Relaxed structures: AgAlSe2

In AgAlSe2, a fraction x of the Se atoms was replaced by S. Every composition used one cell of 8 atoms with 4 of these sites, and the atoms and the lattice relaxed.

Ag2Al2Se3S (C2), relaxed in optPBE-vdW (VASP):
{"group": "C2", "cell": {"a": 12.362, "b": 6.061, "c": 5.951, "beta": 118.41}, "sites": [["Ag", "4c", 0.1155, 0.8789, 0.8342], ["Al", "4c", 0.1234, 0.3714, 0.3769], ["S", "2b", 0, 0.181, 0.5], ["Se", "2a", 0, 0.5908, 0], ["Se", "4c", 0.244, 0.1138, 0.2771]]}

Ag2Al2Se3S (C2), relaxed in LDA (Quantum ESPRESSO):
{"group": "C2", "cell": {"a": 12.189, "b": 5.804, "c": 5.713, "beta": 117.76}, "sites": [["Ag", "4c", 0.115, 0.8776, 0.8301], ["Al", "4c", 0.1239, 0.3721, 0.3763], ["S", "2b", 0, 0.1729, 0.5], ["Se", "2a", 0, 0.6029, 0], ["Se", "4c", 0.2434, 0.1125, 0.2657]]}

AgAlS2 (I-42d), relaxed in optPBE-vdW (VASP):
{"group": "I-42d", "cell": {"a": 5.79, "c": 10.43}, "sites": [["Ag", "4a", 0, 0, 0], ["Al", "4b", 0, 0, 0.5], ["S", "8d", 0.2037, 0.75, 0.625]]}
